Relaxed structures: InGaAl6N8

In InGaAl6N8, every Ga atom was replaced by B or Sc. Each began in the structure of InGaAl6N8, and the atoms and the lattice relaxed within its symmetry.

InGaAl6N8 (P3m1), relaxed in PBEsol (our DFT code):
{"group": "P3m1", "cell": {"a": 3.169, "c": 20.536}, "sites": [["Al", "1a", 0, 0, 0.2373], ["Al", "1a", 0, 0, 0.7554], ["Al", "1a", 0, 0, 0.9964], ["Al", "1b", "1/3", "2/3", 0.117], ["Al", "1b", "1/3", "2/3", 0.6348], ["Al", "1b", "1/3", "2/3", 0.8759], ["Ga", "1a", 0, 0, 0.5115], ["In", "1b", "1/3", "2/3", 0.3744], ["N", "1a", 0, 0, 0.0887], ["N", "1a", 0, 0, 0.3287], ["N", "1a", 0, 0, 0.6071], ["N", "1a", 0, 0, 0.8477], ["N", "1b", "1/3", "2/3", 0.2093], ["N", "1b", "1/3", "2/3", 0.4804], ["N", "1b", "1/3", "2/3", 0.7272], ["N", "1b", "1/3", "2/3", 0.9682]]}

InGaAl6N8 (P3m1), relaxed in vdW-DF3-opt2 (Quantum ESPRESSO):
{"group": "P3m1", "cell": {"a": 3.178, "c": 20.661}, "sites": [["Al", "1a", 0, 0, 0.2373], ["Al", "1a", 0, 0, 0.7556], ["Al", "1a", 0, 0, 0.9966], ["Al", "1b", "1/3", "2/3", 0.1171], ["Al", "1b", "1/3", "2/3", 0.635], ["Al", "1b", "1/3", "2/3", 0.8761], ["Ga", "1a", 0, 0, 0.5115], ["In", "1b", "1/3", "2/3", 0.3743], ["N", "1a", 0, 0, 0.0886], ["N", "1a", 0, 0, 0.3284], ["N", "1a", 0, 0, 0.6073], ["N", "1a", 0, 0, 0.8477], ["N", "1b", "1/3", "2/3", 0.2092], ["N", "1b", "1/3", "2/3", 0.4801], ["N", "1b", "1/3", "2/3", 0.7272], ["N", "1b", "1/3", "2/3", 0.9682]]}

InGaAl6N8 (P3m1), relaxed in r2SCAN+SOC (our DFT code):
{"group": "P3m1", "cell": {"a": 3.164, "c": 20.536}, "sites": [["Al", "1a", 0, 0, 0.2371], ["Al", "1a", 0, 0, 0.7556], ["Al", "1a", 0, 0, 0.9965], ["Al", "1b", "1/3", "2/3", 0.1169], ["Al", "1b", "1/3", "2/3", 0.6351], ["Al", "1b", "1/3", "2/3", 0.876], ["Ga", "1a", 0, 0, 0.5117], ["In", "1b", "1/3", "2/3", 0.3742], ["N", "1a", 0, 0, 0.0886], ["N", "1a", 0, 0, 0.3283], ["N", "1a", 0, 0, 0.6074], ["N", "1a", 0, 0, 0.8477], ["N", "1b", "1/3", "2/3", 0.209], ["N", "1b", "1/3", "2/3", 0.4805], ["N", "1b", "1/3", "2/3", 0.7273], ["N", "1b", "1/3", "2/3", 0.9681]]}

InBAl6N8 (P3m1), unstable to distortion according to a learned potential, relaxed in PBEsol (our DFT code):
{"group": "P3m1", "cell": {"a": 3.102, "c": 20.148}, "sites": [["Al", "1a", 0, 0, 0.2448], ["Al", "1a", 0, 0, 0.7471], ["Al", "1a", 0, 0, 0.9961], ["Al", "1b", "1/3", "2/3", 0.1206], ["Al", "1b", "1/3", "2/3", 0.6223], ["Al", "1b", "1/3", "2/3", 0.8716], ["B", "1a", 0, 0, 0.5191], ["In", "1b", "1/3", "2/3", 0.3869], ["N", "1a", 0, 0, 0.0896], ["N", "1a", 0, 0, 0.3373], ["N", "1a", 0, 0, 0.5937], ["N", "1a", 0, 0, 0.8407], ["N", "1b", "1/3", "2/3", 0.2141], ["N", "1b", "1/3", "2/3", 0.4949], ["N", "1b", "1/3", "2/3", 0.716], ["N", "1b", "1/3", "2/3", 0.9651]]}

InBAl6N8 (P3m1), unstable to distortion according to a learned potential, relaxed in r2SCAN+SOC (our DFT code):
{"group": "P3m1", "cell": {"a": 3.101, "c": 20.12}, "sites": [["Al", "1a", 0, 0, 0.2445], ["Al", "1a", 0, 0, 0.7473], ["Al", "1a", 0, 0, 0.996], ["Al", "1b", "1/3", "2/3", 0.1203], ["Al", "1b", "1/3", "2/3", 0.6226], ["Al", "1b", "1/3", "2/3", 0.8716], ["B", "1a", 0, 0, 0.5197], ["In", "1b", "1/3", "2/3", 0.3866], ["N", "1a", 0, 0, 0.0895], ["N", "1a", 0, 0, 0.3368], ["N", "1a", 0, 0, 0.5943], ["N", "1a", 0, 0, 0.8408], ["N", "1b", "1/3", "2/3", 0.2139], ["N", "1b", "1/3", "2/3", 0.4949], ["N", "1b", "1/3", "2/3", 0.7162], ["N", "1b", "1/3", "2/3", 0.9651]]}

InScAl6N8 (P3m1), relaxed in PBEsol (our DFT code):
{"group": "P3m1", "cell": {"a": 3.203, "c": 20.708}, "sites": [["Al", "1a", 0, 0, 0.2335], ["Al", "1a", 0, 0, 0.7592], ["Al", "1a", 0, 0, 0.9964], ["Al", "1b", "1/3", "2/3", 0.1151], ["Al", "1b", "1/3", "2/3", 0.6409], ["Al", "1b", "1/3", "2/3", 0.8778], ["In", "1b", "1/3", "2/3", 0.3682], ["N", "1a", 0, 0, 0.0882], ["N", "1a", 0, 0, 0.3244], ["N", "1a", 0, 0, 0.6134], ["N", "1a", 0, 0, 0.851], ["N", "1b", "1/3", "2/3", 0.2068], ["N", "1b", "1/3", "2/3", 0.4726], ["N", "1b", "1/3", "2/3", 0.7326], ["N", "1b", "1/3", "2/3", 0.9696], ["Sc", "1a", 0, 0, 0.5103]]}

InScAl6N8 (P3m1), relaxed in vdW-DF3-opt2 (Quantum ESPRESSO):
{"group": "P3m1", "cell": {"a": 3.211, "c": 20.839}, "sites": [["Al", "1a", 0, 0, 0.2337], ["Al", "1a", 0, 0, 0.7592], ["Al", "1a", 0, 0, 0.9966], ["Al", "1b", "1/3", "2/3", 0.1153], ["Al", "1b", "1/3", "2/3", 0.6409], ["Al", "1b", "1/3", "2/3", 0.8779], ["In", "1b", "1/3", "2/3", 0.3684], ["N", "1a", 0, 0, 0.0881], ["N", "1a", 0, 0, 0.3244], ["N", "1a", 0, 0, 0.6132], ["N", "1a", 0, 0, 0.8508], ["N", "1b", "1/3", "2/3", 0.2068], ["N", "1b", "1/3", "2/3", 0.4726], ["N", "1b", "1/3", "2/3", 0.7323], ["N", "1b", "1/3", "2/3", 0.9694], ["Sc", "1a", 0, 0, 0.5104]]}

InScAl6N8 (P3m1), relaxed in r2SCAN+SOC (our DFT code):
{"group": "P3m1", "cell": {"a": 3.199, "c": 20.743}, "sites": [["Al", "1a", 0, 0, 0.2331], ["Al", "1a", 0, 0, 0.7598], ["Al", "1a", 0, 0, 0.9966], ["Al", "1b", "1/3", "2/3", 0.115], ["Al", "1b", "1/3", "2/3", 0.6417], ["Al", "1b", "1/3", "2/3", 0.8782], ["In", "1b", "1/3", "2/3", 0.3676], ["N", "1a", 0, 0, 0.0879], ["N", "1a", 0, 0, 0.3237], ["N", "1a", 0, 0, 0.614], ["N", "1a", 0, 0, 0.8512], ["N", "1b", "1/3", "2/3", 0.2063], ["N", "1b", "1/3", "2/3", 0.4721], ["N", "1b", "1/3", "2/3", 0.733], ["N", "1b", "1/3", "2/3", 0.9695], ["Sc", "1a", 0, 0, 0.5104]]}
